Relaxed structures: WTe2

Sheets with different numbers of (0001) layers were taken from layered WTe2, stacked as in the bulk. Each sheet stands free in vacuum, and its atoms and in-plane lattice relaxed.

A sheet of WTe2 (P63/mmc), 1 layer, relaxed in rVV10 (VASP):
3
Lattice="3.5996 0 0 -1.7998 3.1173 0 0 0 16.6459" pbc="T T F"
Te 1.8 1.039 6.488
W 0 2.078 8.323
Te 1.8 1.039 10.158

A sheet of WTe2 (P63/mmc), 2 layers, relaxed in rVV10 (VASP):
6
Lattice="3.6023 0 0 -1.8012 3.1197 0 0 0 23.7055" pbc="T T F"
Te 1.801 1.04 6.438
W 0 2.08 8.271
Te 1.801 1.04 10.108
Te 0 2.08 13.598
W 1.801 1.04 15.434
Te 0 2.08 17.268

A sheet of WTe2 (P63/mmc), 3 layers, relaxed in rVV10 (VASP):
9
Lattice="3.6032 0 0 -1.8016 3.1205 0 0 0 30.765" pbc="T T F"
Te 1.802 1.04 6.39
W 0 2.08 8.224
Te 1.802 1.04 10.06
Te 0 2.08 13.547
W 1.802 1.04 15.383
Te 0 2.08 17.218
Te 1.802 1.04 20.705
W 0 2.08 22.541
Te 1.802 1.04 24.375

A sheet of WTe2 (P63/mmc), 4 layers, relaxed in rev-vdW-DF2 (Quantum ESPRESSO):
12
Lattice="3.5478 0 0 -1.7739 3.0725 0 0 0 37.8246" pbc="T T F"
Te 1.774 1.024 6.501
W 0 2.048 8.322
Te 1.774 1.024 10.147
Te 0 2.048 13.559
W 1.774 1.024 15.383
Te 0 2.048 17.208
Te 1.774 1.024 20.617
W 0 2.048 22.441
Te 1.774 1.024 24.266
Te 0 2.048 27.677
W 1.774 1.024 29.502
Te 0 2.048 31.324

A sheet of WTe2 (P63/mmc), 4 layers, relaxed in rVV10 (VASP):
12
Lattice="3.6036 0 0 -1.8018 3.1208 0 0 0 37.8246" pbc="T T F"
Te 1.802 1.04 6.343
W 0 2.081 8.176
Te 1.802 1.04 10.012
Te 0 2.081 13.5
W 1.802 1.04 15.335
Te 0 2.081 17.17
Te 1.802 1.04 20.655
W 0 2.081 22.49
Te 1.802 1.04 24.325
Te 0 2.081 27.812
W 1.802 1.04 29.648
Te 0 2.081 31.482
